Relaxed structures: Cd5Zn3Se6Te2

One point defect at a time was put into Cd5Zn3Se6Te2: Se vacancy (site 6 of 6); Cd-on-Te antisite (next to 4 Cd); Te interstitial. The perfect cell has 48 atoms. Its lattice was held, and the atoms relaxed.

Cd5Zn3Se6Te2 (R3m), relaxed in HSE06:
{"group": "R3m", "cell": {"a": 4.291, "c": 84.972}, "sites": [["Cd", "3a", 0, 0, 0.0053], ["Cd", "3a", 0, 0, 0.122], ["Cd", "3a", 0, 0, 0.2493], ["Cd", "3a", 0, 0, 0.4976], ["Cd", "3a", 0, 0, 0.6299], ["Se", "3a", 0, 0, 0.0365], ["Se", "3a", 0, 0, 0.1532], ["Se", "3a", 0, 0, 0.4073], ["Se", "3a", 0, 0, 0.5289], ["Se", "3a", 0, 0, 0.6609], ["Se", "3a", 0, 0, 0.7778], ["Te", "3a", 0, 0, 0.2822], ["Te", "3a", 0, 0, 0.9017], ["Zn", "3a", 0, 0, 0.3782], ["Zn", "3a", 0, 0, 0.7488], ["Zn", "3a", 0, 0, 0.8705]]}

A neutral Se vacancy (site 6 of 6) in Cd5Zn3Se6Te2 (R3m), 48-atom cell, relaxed in HSE06:
47
Lattice="6.4372 -3.7165 0 0 -7.433 0 0 2.4777 -28.3241" pbc="T T T"
Se 4.292 -2.942 -28.113
Se 6.344 -6.404 -27.83
Se 2.239 1.029 -27.83
Cd 4.292 -2.803 -25.462
Cd 2.187 -6.403 -25.195
Cd 6.396 -6.403 -25.196
Te 4.292 -7.771 -24.058
Te 2.168 -3.897 -24.033
Te 6.416 -3.897 -24.032
Cd 4.292 -7.555 -21.262
Cd 2.162 -3.802 -21.232
Cd 6.421 -3.802 -21.232
Te 4.291 -5.069 -20.004
Te 0.007 -5.037 -19.998
Te 2.139 -1.32 -19.998
Zn 4.291 -4.986 -17.353
Zn 6.436 -8.697 -17.349
Zn 2.147 -1.264 -17.349
Se 2.145 -6.213 -16.612
Se 0.001 -2.496 -16.612
Se 4.291 -2.498 -16.613
Cd 2.144 -6.14 -13.957
Cd 0.002 -2.424 -13.957
Cd 4.291 -2.422 -13.954
Se 4.291 -7.367 -12.982
Se 2.147 -3.659 -12.981
Se 6.436 -3.659 -12.981
Cd 4.291 -7.255 -10.336
Cd 2.155 -3.577 -10.334
Cd 6.427 -3.577 -10.334
Se 6.425 -8.521 -9.399
Se 2.158 -1.088 -9.399
Se 4.291 -4.785 -9.324
Zn 6.382 -8.51 -6.95
Zn 2.2 -1.077 -6.951
Zn 4.291 -4.645 -6.845
Se 2.142 -6.006 -6.256
Se 0.003 -2.289 -6.256
Se 4.291 -2.219 -6.014
Zn 1.551 -5.753 -3.935
Zn 0.595 -2.035 -3.936
Zn 4.291 -9.439 -3.377
Se 2.123 -3.624 -2.976
Se 0.023 0.093 -2.976
Cd 4.291 -7.984 -1.141
Cd 2.119 -3.966 -0.248
Cd 0.027 -0.249 -0.248

A neutral Se vacancy (site 6 of 6) in Cd5Zn3Se6Te2 (R3m), 48-atom cell, relaxed in PBEsol:
47
Lattice="6.3579 -3.6707 -0.0002 0 -7.3415 -0.0001 0.0008 2.4467 -28.0701" pbc="T T T"
Se 4.241 -2.926 -27.917
Se 6.236 -6.288 -27.598
Se 2.246 1.053 -27.598
Cd 4.242 -2.783 -25.31
Cd 2.172 -6.308 -24.997
Cd 6.313 -6.308 -24.997
Te 4.242 -7.697 -23.86
Te 2.149 -3.827 -23.822
Te 6.335 -3.827 -23.822
Cd 4.241 -7.462 -21.094
Cd 2.14 -3.747 -21.048
Cd 6.342 -3.747 -21.048
Te 0.008 -4.966 -19.805
Te 4.241 -5.011 -19.816
Te 2.116 -1.295 -19.805
Zn 0 -4.915 -17.164
Zn 4.24 -4.921 -17.17
Zn 2.121 -1.244 -17.164
Se 2.119 -6.134 -16.463
Se 0.002 -2.463 -16.462
Se 4.239 -2.466 -16.466
Cd 2.117 -6.072 -13.821
Cd 0.001 -2.401 -13.82
Cd 4.238 -2.4 -13.819
Se 4.238 -7.286 -12.852
Se 2.119 -3.622 -12.851
Se 6.356 -3.622 -12.851
Cd 4.236 -7.176 -10.225
Cd 2.125 -3.546 -10.224
Cd 6.347 -3.546 -10.224
Se 6.343 -8.429 -9.286
Se 2.129 -1.088 -9.285
Se 4.236 -4.737 -9.213
Zn 6.312 -8.421 -6.858
Zn 2.161 -1.08 -6.858
Zn 4.236 -4.604 -6.761
Se 2.121 -5.946 -6.196
Se 6.352 -5.946 -6.195
Se 4.237 -2.205 -5.952
Zn 1.523 -5.665 -3.906
Zn 0.594 -1.995 -3.906
Zn 4.238 -9.373 -3.392
Se 2.117 -3.561 -2.941
Se 0.002 0.11 -2.941
Cd 4.24 -7.884 -1.243
Cd 2.091 -3.898 -0.247
Cd 0.031 -0.227 -0.247

A neutral Se vacancy (site 6 of 6) in Cd5Zn3Se6Te2 (R3m), 48-atom cell, relaxed in r2SCAN:
47
Lattice="6.4119 -3.7019 -0.0001 0 -7.4038 -0.0001 0.0004 2.4677 -28.2775" pbc="T T T"
Se 4.276 -2.947 -28.106
Se 6.298 -6.36 -27.805
Se 2.253 1.043 -27.805
Cd 4.276 -2.805 -25.46
Cd 2.184 -6.376 -25.176
Cd 6.369 -6.376 -25.176
Te 4.277 -7.751 -24.029
Te 2.161 -3.879 -23.997
Te 6.391 -3.879 -23.998
Cd 4.276 -7.517 -21.239
Cd 2.155 -3.778 -21.201
Cd 6.396 -3.778 -21.201
Te 4.276 -5.044 -19.957
Te 0.006 -5.008 -19.949
Te 2.133 -1.306 -19.949
Zn 6.411 -8.664 -17.315
Zn 4.275 -4.967 -17.319
Zn 2.139 -1.26 -17.315
Se 2.136 -6.19 -16.584
Se 0.002 -2.488 -16.584
Se 4.275 -2.49 -16.586
Cd 2.135 -6.121 -13.933
Cd 0.001 -2.419 -13.933
Cd 4.274 -2.417 -13.93
Se 4.274 -7.344 -12.944
Se 2.138 -3.65 -12.944
Se 6.41 -3.65 -12.944
Cd 4.273 -7.226 -10.303
Cd 2.145 -3.567 -10.302
Cd 6.402 -3.567 -10.302
Se 6.398 -8.491 -9.353
Se 2.149 -1.088 -9.353
Se 4.274 -4.767 -9.28
Zn 6.362 -8.484 -6.919
Zn 2.185 -1.08 -6.919
Zn 4.274 -4.636 -6.819
Se 2.137 -5.99 -6.232
Se 6.41 -5.99 -6.232
Se 4.274 -2.217 -6.001
Zn 1.537 -5.719 -3.929
Zn 0.599 -2.017 -3.929
Zn 4.274 -9.421 -3.401
Se 2.12 -3.601 -2.979
Se 0.017 0.101 -2.979
Cd 4.275 -7.946 -1.222
Cd 2.11 -3.944 -0.249
Cd 0.029 -0.242 -0.248

A neutral Cd-on-Te antisite (next to 4 Cd) in Cd5Zn3Se6Te2 (R3m), 48-atom cell, relaxed in HSE06:
48
Lattice="6.4372 -3.7165 0 0 -7.433 0 0 2.4777 -28.3241" pbc="T T T"
Se 2.146 -6.087 -27.933
Se 0 -2.369 -27.933
Se 4.292 -2.411 -27.808
Cd 2.803 -5.968 -25.361
Cd 5.78 -5.971 -25.363
Cd 4.29 -2.709 -25.186
Te 1.86 -3.538 -24.092
Te 0.286 0.177 -24.095
Cd 4.293 -7.599 -23.456
Cd 2.136 -3.786 -21.274
Cd 0.011 -0.07 -21.277
Cd 4.293 -7.678 -20.783
Te 4.293 -5.017 -20.026
Te 0.132 -5.118 -19.863
Te 2.015 -1.4 -19.864
Zn 4.291 -4.998 -17.343
Zn 0.037 -5.051 -17.233
Zn 2.109 -1.334 -17.234
Se 2.181 -6.278 -16.575
Se 6.401 -6.278 -16.575
Se 4.291 -2.543 -16.595
Cd 2.164 -6.235 -13.927
Cd 6.419 -6.235 -13.928
Cd 4.291 -2.526 -13.943
Se 4.291 -7.486 -12.99
Se 2.14 -3.752 -13.011
Se 0.005 -0.035 -13.011
Cd 4.291 -7.43 -10.353
Cd 2.147 -3.71 -10.37
Cd 6.436 -3.71 -10.37
Se 0.003 -4.949 -9.45
Se 4.291 -4.947 -9.45
Se 2.142 -1.233 -9.451
Zn 0.001 -4.928 -6.996
Zn 4.291 -4.927 -6.994
Zn 2.143 -1.211 -6.996
Se 2.141 -6.163 -6.307
Se 0.004 -2.446 -6.306
Se 4.291 -2.447 -6.31
Zn 4.291 -2.438 -3.851
Zn 2.134 -6.139 -3.846
Zn 0.011 -2.422 -3.846
Se 4.291 -7.371 -3.188
Se 2.154 -3.667 -3.131
Se 6.429 -3.667 -3.131
Cd 4.291 -7.349 -0.563
Cd 6.412 -11.055 -0.473
Cd 2.172 -3.623 -0.473

A neutral Cd-on-Te antisite (next to 4 Cd) in Cd5Zn3Se6Te2 (R3m), 48-atom cell, relaxed in PBEsol (doubtful: it relaxed to a cell whose proportions differ from the given one's by over 8%):
48
Lattice="6.3579 -3.6707 -0.0002 0 -7.3415 -0.0001 0.0008 2.4467 -28.0701" pbc="T T T"
Se 2.119 -6.042 -27.634
Se 6.357 -6.043 -27.631
Se 4.238 -2.418 -27.576
Cd 2.802 -5.877 -25.083
Cd 5.671 -5.875 -25.08
Cd 4.235 -2.704 -24.985
Te 1.79 -3.464 -23.887
Te 0.328 0.208 -23.887
Cd 4.235 -7.646 -23.304
Cd 2.108 -3.703 -21.123
Cd 0.014 -0.032 -21.122
Cd 4.24 -7.553 -20.632
Te 4.24 -4.924 -19.875
Te 0.137 -5.023 -19.694
Te 1.985 -1.353 -19.694
Zn 4.24 -4.916 -17.202
Zn 0.03 -4.954 -17.08
Zn 2.092 -1.283 -17.08
Se 2.157 -6.17 -16.452
Se 6.323 -6.17 -16.452
Se 4.24 -2.488 -16.473
Cd 2.142 -6.141 -13.819
Cd 6.338 -6.141 -13.819
Cd 4.24 -2.482 -13.837
Se 4.24 -7.383 -12.877
Se 2.114 -3.689 -12.899
Se 0.008 -0.019 -12.898
Cd 4.24 -7.341 -10.259
Cd 2.122 -3.667 -10.277
Cd 0 0.004 -10.277
Se 0.005 -4.891 -9.347
Se 4.24 -4.89 -9.348
Se 2.117 -1.221 -9.347
Zn 0.002 -4.878 -6.914
Zn 4.239 -4.878 -6.913
Zn 2.119 -1.207 -6.914
Se 2.116 -6.099 -6.238
Se 0.004 -2.428 -6.237
Se 4.239 -2.431 -6.241
Zn 2.107 -6.083 -3.797
Zn 0.012 -2.412 -3.797
Zn 4.239 -2.426 -3.802
Se 4.239 -7.303 -3.159
Se 2.125 -3.641 -3.096
Se 6.352 -3.641 -3.097
Cd 4.238 -7.312 -0.555
Cd 6.341 -10.942 -0.464
Cd 2.133 -3.602 -0.463

A neutral Cd-on-Te antisite (next to 4 Cd) in Cd5Zn3Se6Te2 (R3m), 48-atom cell, relaxed in r2SCAN:
48
Lattice="6.4119 -3.7019 -0.0001 0 -7.4038 -0.0001 0.0004 2.4677 -28.2775" pbc="T T T"
Se 2.133 -6.042 -27.887
Se 0.005 -2.34 -27.889
Se 4.275 -2.377 -27.738
Cd 2.814 -5.955 -25.322
Cd 5.739 -5.954 -25.324
Cd 4.276 -2.634 -25.107
Te 1.843 -3.536 -24.062
Te 0.296 0.167 -24.061
Cd 4.278 -7.571 -23.449
Cd 2.122 -3.797 -21.252
Cd 0.016 -0.095 -21.251
Cd 4.275 -7.684 -20.797
Te 4.275 -5.03 -19.999
Te 0.125 -5.12 -19.822
Te 2.013 -1.419 -19.822
Zn 4.275 -4.998 -17.325
Zn 0.033 -5.043 -17.206
Zn 2.105 -1.341 -17.206
Se 2.174 -6.267 -16.557
Se 6.376 -6.266 -16.557
Se 4.275 -2.551 -16.578
Cd 2.158 -6.217 -13.911
Cd 6.391 -6.217 -13.911
Cd 4.274 -2.525 -13.929
Se 4.274 -7.466 -12.959
Se 2.131 -3.743 -12.983
Se 0.006 -0.041 -12.983
Cd 4.274 -7.395 -10.326
Cd 2.138 -3.69 -10.346
Cd 6.41 -3.69 -10.346
Se 0.004 -4.925 -9.412
Se 4.274 -4.922 -9.412
Se 2.133 -1.223 -9.412
Zn 0.002 -4.901 -6.972
Zn 4.274 -4.9 -6.969
Zn 2.135 -1.199 -6.972
Se 2.133 -6.131 -6.29
Se 0.004 -2.429 -6.29
Se 4.274 -2.429 -6.293
Zn 2.127 -6.106 -3.841
Zn 0.01 -2.404 -3.841
Zn 4.274 -2.416 -3.846
Se 4.274 -7.331 -3.189
Se 2.146 -3.643 -3.138
Se 6.402 -3.643 -3.138
Cd 4.274 -7.291 -0.562
Cd 6.376 -10.993 -0.485
Cd 2.173 -3.589 -0.485

A neutral Te interstitial in Cd5Zn3Se6Te2 (R3m), 48-atom cell, relaxed in HSE06:
49
Lattice="6.4372 -3.7165 0 0 -7.433 0 0 2.4777 -28.3241" pbc="T T T"
Se 4.512 -2.673 -28.213
Se 0.279 -2.572 -28.213
Se 2.318 -6.294 -27.983
Cd 4.703 -2.968 -25.621
Cd 0.627 -2.591 -25.62
Cd 2.182 -6.22 -25.28
Te 4.614 -7.622 -25.224
Te 2.55 -3.797 -24.059
Te 0.27 -0.314 -24.054
Te 5.297 -8.017 -22.615
Cd 1.522 -3.478 -21.295
Cd 5.918 -3.294 -21.284
Cd 3.862 -7.185 -20.371
Te 3.805 -4.516 -19.938
Te 1.523 -1.041 -19.938
Te 6.164 -8.509 -19.511
Zn 3.924 -4.681 -17.276
Zn 1.72 -1.064 -17.277
Zn 6.098 -8.482 -16.938
Se 1.847 -6.026 -16.522
Se 6.048 -5.969 -16.504
Se 3.897 -2.26 -16.505
Cd 1.966 -6.092 -13.898
Cd 6.206 -6.03 -13.878
Cd 4.032 -2.364 -13.879
Se 4.096 -7.323 -12.982
Se 1.903 -3.611 -13.004
Se 6.223 -3.562 -13.003
Cd 4.237 -7.406 -10.367
Cd 2.088 -3.686 -10.388
Cd 6.381 -3.68 -10.387
Se 6.389 -8.643 -9.502
Se 4.239 -4.925 -9.514
Se 2.088 -1.211 -9.509
Zn 0.021 -4.964 -7.068
Zn 4.308 -4.966 -7.076
Zn 2.157 -1.248 -7.07
Se 2.173 -6.207 -6.417
Se 0.022 -2.493 -6.417
Se 4.318 -2.494 -6.44
Zn 2.231 -6.243 -3.972
Zn 0.084 -2.526 -3.972
Zn 4.379 -2.529 -4.002
Se 4.378 -7.507 -3.328
Se 2.252 -3.755 -3.328
Se 0.093 -0.053 -3.324
Cd 4.462 -7.638 -0.705
Cd 2.407 -3.763 -0.704
Cd 0.23 -0.133 -0.698

A neutral Te interstitial in Cd5Zn3Se6Te2 (R3m), 48-atom cell, relaxed in PBEsol:
49
Lattice="6.3579 -3.6707 -0.0002 0 -7.3415 -0.0001 0.0008 2.4467 -28.0701" pbc="T T T"
Se 4.498 -2.682 -27.991
Se 0.339 -2.585 -27.948
Se 2.335 -6.243 -27.703
Cd 4.645 -3.048 -25.432
Cd 0.773 -2.77 -25.393
Te 4.625 -7.621 -25.044
Cd 2.262 -6.131 -25.022
Te 0.352 -0.422 -23.965
Te 2.63 -3.807 -23.661
Te 5.246 -7.947 -22.38
Cd 5.67 -3.352 -21.43
Cd 1.357 -3.55 -20.852
Cd 3.704 -7.222 -20.157
Te 3.742 -4.537 -19.776
Te 1.294 -1.014 -19.767
Te 5.89 -8.679 -19.276
Zn 3.853 -4.498 -17.121
Zn 1.68 -0.91 -17.134
Zn 5.999 -8.175 -16.769
Se 1.798 -5.809 -16.401
Se 3.811 -2.1 -16.371
Se 5.949 -5.739 -16.349
Cd 1.928 -5.949 -13.799
Cd 3.953 -2.269 -13.769
Cd 6.11 -5.886 -13.741
Se 4.023 -7.169 -12.864
Se 1.857 -3.506 -12.881
Se 6.128 -3.437 -12.891
Cd 4.195 -7.291 -10.272
Cd 2.077 -3.615 -10.291
Cd 6.315 -3.605 -10.302
Se 6.323 -8.509 -9.403
Se 4.202 -4.838 -9.419
Se 2.07 -1.169 -9.41
Zn 0.04 -4.894 -6.99
Zn 4.274 -4.896 -7.003
Zn 2.147 -1.222 -6.993
Se 2.165 -6.121 -6.354
Se 0.038 -2.454 -6.357
Se 4.282 -2.454 -6.384
Zn 4.348 -2.503 -3.968
Zn 2.229 -6.169 -3.928
Zn 0.103 -2.501 -3.933
Se 4.349 -7.423 -3.303
Se 2.244 -3.71 -3.308
Se 0.114 -0.058 -3.309
Cd 4.455 -7.606 -0.705
Cd 2.426 -3.733 -0.709
Cd 0.281 -0.169 -0.711

A neutral Te interstitial in Cd5Zn3Se6Te2 (R3m), 48-atom cell, relaxed in r2SCAN:
49
Lattice="6.4119 -3.7019 -0.0001 0 -7.4038 -0.0001 0.0004 2.4677 -28.2775" pbc="T T T"
Se 4.506 -2.685 -28.178
Se 0.299 -2.569 -28.179
Se 2.311 -6.276 -27.944
Cd 4.769 -3.018 -25.592
Cd 0.715 -2.632 -25.593
Te 4.655 -7.633 -25.223
Cd 2.217 -6.226 -25.248
Te 2.618 -3.825 -23.994
Te 0.34 -0.369 -23.99
Te 5.247 -7.968 -22.567
Cd 1.468 -3.454 -21.282
Cd 5.859 -3.247 -21.282
Cd 3.822 -7.144 -20.287
Te 3.759 -4.469 -19.899
Te 1.473 -1.023 -19.9
Te 6.118 -8.468 -19.446
Zn 3.871 -4.633 -17.251
Zn 1.674 -1.034 -17.251
Zn 6.027 -8.414 -16.889
Se 1.804 -5.976 -16.499
Se 5.983 -5.911 -16.472
Se 3.837 -2.224 -16.473
Cd 1.948 -6.058 -13.882
Cd 6.165 -5.988 -13.851
Cd 3.996 -2.343 -13.853
Se 1.875 -3.587 -12.972
Se 6.183 -3.528 -12.972
Se 4.065 -7.282 -12.947
Cd 2.093 -3.676 -10.365
Cd 6.368 -3.668 -10.364
Cd 4.232 -7.382 -10.339
Se 6.376 -8.611 -9.468
Se 4.234 -4.908 -9.481
Se 2.089 -1.21 -9.475
Zn 4.296 -4.948 -7.057
Zn 0.027 -4.946 -7.047
Zn 2.153 -1.245 -7.05
Se 2.169 -6.184 -6.407
Se 0.025 -2.485 -6.405
Se 4.305 -2.485 -6.433
Zn 2.222 -6.218 -3.973
Zn 0.082 -2.517 -3.972
Zn 4.361 -2.519 -4.008
Se 4.36 -7.479 -3.341
Se 2.243 -3.74 -3.342
Se 0.09 -0.053 -3.341
Cd 4.453 -7.634 -0.723
Cd 2.421 -3.751 -0.723
Cd 0.233 -0.14 -0.721
